Magnetic moments of Fe4Cu13Si4 (F-43m)

The starting structure is that of Cr4Al13Si4 (F-43m), with Cr replaced by Fe, and Al replaced by Cu.

VASP relaxed the atoms and the lattice in PBE, with PBE PAW potentials (Si, Fe_pv, Cu), a 520 eV cutoff, Gaussian smearing of 0.1 eV and 5×5×5 k-points along the computed cell's own vectors. The spins are collinear and spin–orbit coupling is left out, so no moment has an orbital part. An atom's moment is the part within a sphere round it, so the atoms' moments needn't add up to the cell's. In a test, such moments on V to Ni lay typically 0.2 to 0.4 μB from measured ordered moments. In a test, a search of spin orders like the one below ended with antiparallel spins for three in four known antiferromagnets, and with parallel ones for seven in eight ferromagnets.

Computing times, on virtual CPUs of a shared Intel Xeon server
Method | k-points | Work | Runs | Total CPU time
PBE (VASP) | 5×5×5 | 1 cell of 21 atoms, relaxed | 5 | 12 h
A total includes any relaxation, mostly from another method's geometry, and further runs for band edges, spin states, other properties or references, whose cells and meshes can differ.

A machine-learned potential finds that the relaxed structure, once disturbed, distorts and gains about 74 meV per atom or more. The PBE formation energy is against the pure elements, each relaxed by the same method, and has no fitted corrections. In a test on known compounds, such values lay typically 0.05 eV per atom from measured enthalpies, and over 0.18 in one case of ten.

The crystal is cubic, F-43m (No. 216), with a = 10.340 Å. These and the sites are of the conventional cell, and the computed one has 21 atoms.

Element | Site | Position | Spin moment in PBE (μB)
Si | 16e | 0.1278, 0.1278, 0.1278 | −0.05
Fe | 16e | 0.0831, 0.0831, 0.9169 | 1.56
Cu | 4c | 1/4, 1/4, 1/4 | −0.04
Cu | 24g | 0.0586, 1/4, 3/4 | 0.04
Cu | 24f | 0, 0, 0.3189 | 0.02

Property | Method and value
Net spin moment of the 21-atom cell | PBE gives 6.28 μB
Formation energy | PBE gives 0.124 eV/atom
Volume | PBE gives 13.16 Å³ per atom

In PBE the state given has parallel spins, and no gap or one of under 0.1 eV. Its spins started with sizes of 3 μB on Fe. The crystal was first relaxed from a start with parallel spins, and two other patterns of signs were then tried at that geometry. The first state is the one given. The nearest other had antiparallel spins that cancel, and lay 84 meV per atom of Fe above it. An order that wasn't tried may lie lower. The relaxation kept the symmetry of the atoms and their starting spins. Any distortions of under 0.02 Å were then averaged out.

As the formation energy is positive, the crystal is unstable against its elements in this method.